Monoclinic Al2Ga2TeSSe4 from first principles

Al2Ga2TeSSe4 was built from InGaSSe2 (Cm; itself made from In2Se3 by substitution) by replacing In by Al, then replacing 50% of the S by Te in an ordered pattern.

Structure relaxed by r2SCAN+D3(BJ) in our DFT code. Relaxed separately: the hybrid HSE06+D3(BJ) (our DFT code) and rVV10 (our DFT code).

Computing times, on virtual CPUs of a shared AMD EPYC server
Method | k-points | One run
r2SCAN+D3(BJ) (our DFT code) | 7×4×3 | 2 min on 1 CPU
r2SCAN+D3(BJ) (GPAW) | 7×4×3 | not given
rVV10 (our DFT code) | 7×4×3 | 74 s on 1 CPU
r2SCAN+rVV10 (VASP) | 7×4×3 | not given
TASK (GPAW) | 7×4×3 | not given
DD-r2SCANH (VASP) | 4×2×2 | not given
HSE06+D3(BJ) (our DFT code) | 4×3×2 | 2.5 min on 1 CPU
One run is the wall time to compute the 10-atom cell from scratch, at fixed geometry with those k-points, plus any analysis of its bands, orbitals and charges, which differs between methods. One run of DD-r2SCANH (VASP) leaves out the run for its permittivity. Semilocal runs correct the energies, forces and stresses of HSE06+D3(BJ) (our DFT code) for a coarse k-mesh, and a single run's time leaves them out.

Spin-orbit coupling is left out of the properties listed below, though the crystal holds Te. The formation energy's elemental references include the S8 molecule. HSE06+D3(BJ) (our DFT code): In tests on layered crystals, this functional made a layer's own lattice about 1% too small, and put the layers about 3% too close. The HSE06+D3(BJ) k-mesh is coarse, which can put its gap about 0.05 eV off.

The crystal is monoclinic (Pm). Its primitive cell in POSCAR format:
Al2Ga2TeSSe4
1.0
-3.2503 1.8894 0.3811
3.2391 5.645 -0.3614
-2.1936 -1.9036 -9.2711
Te S Ga Se Al
1 1 2 4 2
Direct
0.8 0.0757 0.0242
0.3 0.5815 0.0399
0.8 0.9837 0.7586
0.3 0.4992 0.8019
0.3 0.1318 0.6577
0.8 0.6049 0.6718
0.8 0.8426 0.3293
0.3 0.347 0.3241
0.3 0.96 0.1988
0.8 0.4736 0.1936

Property | Method and value
Band gap (eV) | r2SCAN+D3(BJ) gives 0.93, HSE06+D3(BJ) gives 1.46, rVV10 gives 0.22
Formation energy (eV/atom) | r2SCAN+D3(BJ) gives −0.771, HSE06+D3(BJ) gives −0.782, rVV10 gives −0.629
Volume per atom (Å³) | r2SCAN+D3(BJ) gives 23.30, HSE06+D3(BJ) gives 22.30, rVV10 gives 24.41
Bulk modulus (GPa) | HSE06+D3(BJ) gives 47, rVV10 gives 38

In r2SCAN+D3(BJ) the gap is indirect; the valence edge is mainly Te p and Se p; the conduction edge is mainly Ga s and Se p.

At 0 K, r2SCAN+D3(BJ) finds no imaginary vibration at the zone centre. Its r2SCAN+D3(BJ) energy of mixing from AlGaSSe2 and AlGaTeSe2 in the R3m structure is +14 meV/atom.